Relaxed structures: Mg2La3In

In Mg2La3In, every La atom was replaced by Y, Ce, Gd or Lu. Each began in the structure of Mg2La3In, and the atoms and the lattice relaxed within its symmetry.

Mg2La3In (Cmmm), relaxed in PBEsol (VASP):
{"group": "Cmmm", "cell": {"a": 5.484, "b": 16.52, "c": 3.932}, "sites": [["In", "2c", 0, 0.5, 0.5], ["La", "2a", 0, 0, 0], ["La", "4i", 0, 0.3357, 0], ["Mg", "4j", 0, 0.1704, 0.5]]}

Mg2Lu3In (Cmmm), relaxed in r2SCAN (VASP):
{"group": "Cmmm", "cell": {"a": 5.178, "b": 15.631, "c": 3.727}, "sites": [["In", "2c", 0, 0.5, 0.5], ["Lu", "2a", 0, 0, 0], ["Lu", "4i", 0, 0.3339, 0], ["Mg", "4j", 0, 0.1706, 0.5]]}

Mg2Lu3In (Cmmm), held on the lattice of Mg2La3In, relaxed in PBEsol (VASP):
{"group": "Cmmm", "cell": {"a": 5.484, "b": 16.519, "c": 3.933}, "sites": [["In", "2c", 0, 0.5, 0.5], ["Lu", "2a", 0, 0, 0], ["Lu", "4i", 0, 0.3392, 0], ["Mg", "4j", 0, 0.174, 0.5]]}
